Cubic CaLaPdCu from first principles

This crystal was derived from CaLaPdAu (F-43m) by replacing Au by Cu.

The geometry is from r2SCAN (our DFT code, 500 eV cutoff) under symmetry constraints. Values from the hybrid HSE06 (our DFT code) follow a separate relaxation.

Computing times, on virtual CPUs of a shared AMD EPYC server
Method | k-points | One run
r2SCAN (our DFT code) | 9×9×9 | 27 s on 1 CPU
r2SCAN-L (VASP) | 9×9×9 | not given
revTPSS (VASP) | 9×9×9 | not given
HSE06 (our DFT code) | 7×7×7 | 58 s on 4 CPUs
One run is the wall time to compute the 4-atom cell from scratch, at fixed geometry with those k-points, plus any analysis of its bands, orbitals and charges, which differs between methods.

The plasma energy is the unscreened one, from the bands' slopes on the Fermi surface, which was sampled on a fine grid of its own, and not on the k-mesh. It is not the plasmon's energy, which is shifted by transitions between bands. Among metals that have been measured, Drude fits to optical data mostly come within 10% of such values for simple and noble metals. They are up to about 40% lower for transition metals and their compounds, and lower still for strongly correlated ones. The resistivity is only the part that phonons cause in a perfect, ordered crystal, by the Boltzmann equation with harmonic phonons and no thermal expansion. In tests, half of 74 compounds measured 1.1 to 2 times r2SCAN's value, or 1.2 to 2.1 times PBEsol's, in part from their defects. A quarter measured more, carbides often several times as much, and a few about a third less than was computed. HSE06 tends to make a metal's bands too wide and its moments too large, so a GGA is often nearer to measurement.

The crystal is cubic (F-43m). Its primitive cell in JSON:
{"lattice_angstrom": [[0.0, 3.5909, 3.5909], [3.5909, 0.0, 3.5909], [3.5909, 3.5909, 0.0]], "species": ["Ca", "Pd", "La", "Cu"], "fractional": [[0.0, 0.0, 0.0], [0.75, 0.75, 0.75], [0.5, 0.5, 0.5], [0.25, 0.25, 0.25]]}

Property | Method and value
Formation energy (eV/atom) | r2SCAN gives −0.421, HSE06 gives −0.485
Volume per atom (Å³) | r2SCAN gives 23.15, HSE06 gives 23.78
Resistivity from phonons at 300 K (mean over directions), in μΩ cm | r2SCAN gives 29.0
Drude plasma energy (mean over directions), in eV | r2SCAN gives 4.59

It has no band gap in r2SCAN. It has none in HSE06 either. LDA in the program Quantum ESPRESSO disagrees on the volume per atom, giving 21.36 Å³.

At 0 K, r2SCAN finds no imaginary vibration in a supercell of 32 atoms.